Computed properties of Sn2OFBr (Cmme)

The starting structure is a calculated one, made by putting other elements into a structure from the Materials Project or the Crystallography Open Database and relaxing it with the learned potential PET-OMat.

Method
We optimised the atoms and lattice with plane-wave r2SCAN in our DFT code, keeping the symmetry. We then ran the hybrid HSE06 (our DFT code) on the result. For comparison we relaxed it with PBEsol (our DFT code).

Computing times, on virtual CPUs of a shared AMD EPYC server
Method | k-points | One run
r2SCAN (our DFT code) | 5×5×5 | 50 s on 1 CPU
PBEsol (our DFT code) | 5×5×5 | 26 s on 1 CPU
mBEEF (VASP) | 5×5×5 | not given
r2SCAN+D3(BJ)-ATM (our DFT code) | 5×5×5 | 22 s on 1 CPU
DSH (VASP) | 3×3×3 | not given
HSE06 (our DFT code) | 3×3×3 | 57 s on 1 CPU
One run is the wall time to compute the 10-atom cell from scratch, at fixed geometry with those k-points, plus any analysis of its bands, orbitals and charges, which differs between methods. One run of DSH (VASP) leaves out the run for its permittivity.

The formation energy's elemental references include the Br2 molecule. A review of the runs doubts the band gap and mean static permittivity from r2SCAN (our DFT code), mBEEF (VASP), r2SCAN+D3(BJ)-ATM (our DFT code), DSH (VASP) and HSE06 (our DFT code), as the cell's symmetry or starting geometry may have kept it from a lower structure.

Structure
The crystal is orthorhombic (Cmme). Its primitive cell in extended XYZ format, in Å:
10
Lattice="-6.3051 0 2.8417 6.3051 0 2.8417 0 5.7165 0" pbc="T T T"
O 0 0 4.263
O 0 0 1.421
F 0 2.858 4.263
F 0 2.858 1.421
Br 3.153 4.408 2.842
Br -3.153 1.308 2.842
Sn 1.239 1.237 2.842
Sn -1.239 4.48 2.842
Sn 5.066 1.237 2.842
Sn -5.066 4.48 2.842

Stability
At 0 K, r2SCAN finds it unstable, with imaginary vibration at the zone centre (down to 33i cm⁻¹), though PBEsol finds no imaginary vibration at the zone centre.

Properties
Band gap (eV): r2SCAN gives 1.97, HSE06 gives 2.41, PBEsol gives 1.37
Formation energy (eV/atom): r2SCAN gives −1.546, PBEsol gives −1.505
Volume per atom (Å³): r2SCAN gives 20.48, PBEsol gives 19.73
Mean static permittivity: PBEsol gives 55.8
Bulk modulus (GPa): PBEsol gives 43
Harmonic-mean electron mass (m_e): r2SCAN gives 0.334, PBEsol gives 0.296

In r2SCAN the gap is indirect; the valence edge is mainly Br p and Sn s; the conduction edge is mainly Sn p. r2SCAN+D3(BJ)-ATM in our DFT code disagrees on the mean static permittivity, giving 106.5.